Relaxed structures: FeTaS4

In FeTaS4, every Ta atom was replaced by Nb or Sb. Each began in the structure of FeTaS4, and the atoms and the lattice relaxed within its symmetry.

FeTaS4 (Cmmm), spin-polarized, unstable to distortion according to a learned potential, relaxed in PBE (VASP):
{"group": "Cmmm", "cell": {"a": 7.854, "b": 8.152, "c": 3.41}, "sites": [["Fe", "2c", 0, 0.5, 0.5], ["S", "4g", 0.1842, 0.5, 0], ["S", "4j", 0, 0.2104, 0.5], ["Ta", "2a", 0, 0, 0]]}
